Relaxed structures: Ta4Ga2N

Films of Ta4Ga2N were cut with (010) or (100) faces. Each has the bulk's composition, and bare surfaces. Indices refer to the conventional cell of the ordered crystal (Pbam). The in-plane lattice was held at the bulk's, and all atoms relaxed.

The (010) surface of Ta4Ga2N (Pbam), 14.7 Å film, relaxed in r2SCAN:
21
Lattice="3.0394 0 0 0 7.2061 0 0 0 26.6707" pbc="T T F"
Ta 1.52 4.506 6.607
Ga 0 6.795 6.985
Ta 0 2.313 7.6
N 1.52 3.544 8.467
Ta 0 4.925 9.203
Ga 0 0.418 9.56
Ta 1.52 2.552 10.331
Ta 1.52 6.234 11.355
Ga 0 4.045 12.072
Ta 0 1.306 12.572
N 1.52 0 13.335
Ta 0 5.9 14.099
Ga 0 3.161 14.598
Ta 1.52 0.972 15.316
Ta 1.52 4.654 16.34
Ga 0 6.788 17.11
Ta 0 2.281 17.468
N 1.52 3.662 18.203
Ta 0 4.893 19.07
Ga 0 0.411 19.686
Ta 1.52 2.7 20.063

The (010) surface of Ta4Ga2N (Pbam), 14.7 Å film, relaxed in PBEsol:
21
Lattice="3.0286 0 0 0 7.1698 0 0 0 26.6707" pbc="T T F"
Ta 1.514 4.49 6.639
Ga 0 6.772 7.012
Ta 0 2.298 7.635
N 1.514 3.531 8.481
Ta 0 4.889 9.221
Ga 0 0.411 9.591
Ta 1.514 2.548 10.341
Ta 1.514 6.198 11.38
Ga 0 4.021 12.081
Ta 0 1.298 12.576
N 1.514 0 13.335
Ta 0 5.872 14.095
Ga 0 3.149 14.59
Ta 1.514 0.972 15.291
Ta 1.514 4.622 16.329
Ga 0 6.759 17.08
Ta 0 2.28 17.45
N 1.514 3.639 18.189
Ta 0 4.872 19.036
Ga 0 0.398 19.658
Ta 1.514 2.68 20.032
